Mg2CdHgZnTe5 (Cm)

This crystal was built from Mg2Hg2ZnS5 (Cm; itself made from HgS by substitution) by replacing 50% of the Hg by Cd in an ordered pattern, then replacing S by Te.

How was it computed?
Our DFT code relaxed the cell in PBEsol, with our DFT code's soft PAW datasets, plane waves to 420 eV, Gaussian smearing of 0.02 eV. That geometry also served for the hybrid HSE06 (our DFT code) and the hybrid HISS+SOC (our DFT code).

Computing times, on virtual CPUs of a shared AMD EPYC server
Method | k-points | One run
PBEsol (our DFT code) | 6×6×6 | 3.5 min on 1 CPU
rMS-RPBEl (VASP) | 6×6×6 | not given
r2SCAN (our DFT code) | 6×6×6 | 89 s on 2 CPUs
HISS+SOC (our DFT code) | 3×3×3 | 4.7 min on 8 CPUs
HSE06 (our DFT code) | 3×3×3 | 64 s on 2 CPUs
One run is the wall time to compute the 10-atom cell from scratch, at fixed geometry with those k-points, plus any analysis of its bands, orbitals and charges, which differs between methods.

HISS is a doubly range-separated hybrid on PBE, with exact exchange only at middle range.

What does the calculation predict?
Property | Method and value
Band gap (eV) | PBEsol gives 0.97, HSE06 gives 1.91, HISS+SOC gives 1.96
Formation energy (eV/atom) | PBEsol gives −0.504
Volume per atom (Å³) | PBEsol gives 32.57
Bulk modulus (GPa) | PBEsol gives 40
Harmonic-mean electron mass (m_e) | PBEsol gives 0.094
Harmonic-mean hole mass (m_e) | PBEsol gives 0.22

In PBEsol the gap is direct; the valence edge is mainly Te p. r2SCAN in our DFT code disagrees on the formation energy, giving −0.678 eV/atom.

What is known of its stability?
At 0 K, PBEsol finds no imaginary vibration at the zone centre.

Where are the atoms?
The crystal is monoclinic (Cm). Its primitive cell in POSCAR format:
Mg2CdHgZnTe5
1.0
0 -4.515 0
-7.4743 2.2575 -0.0032
-2.0425 2.2575 -9.651
Mg Te Zn Cd Hg
2 5 1 1 1
Direct
0.5954 0.7932 0.3975
0.202 0.596 0.8079
0.7941 0.1549 0.4333
0.4009 0.9539 0.848
0.9911 0.7333 0.249
0.6045 0.5548 0.6541
0.2104 0.3552 0.0655
0.7999 0.4002 0.1996
0.0043 0.0048 0.0037
0.3976 0.2037 0.5914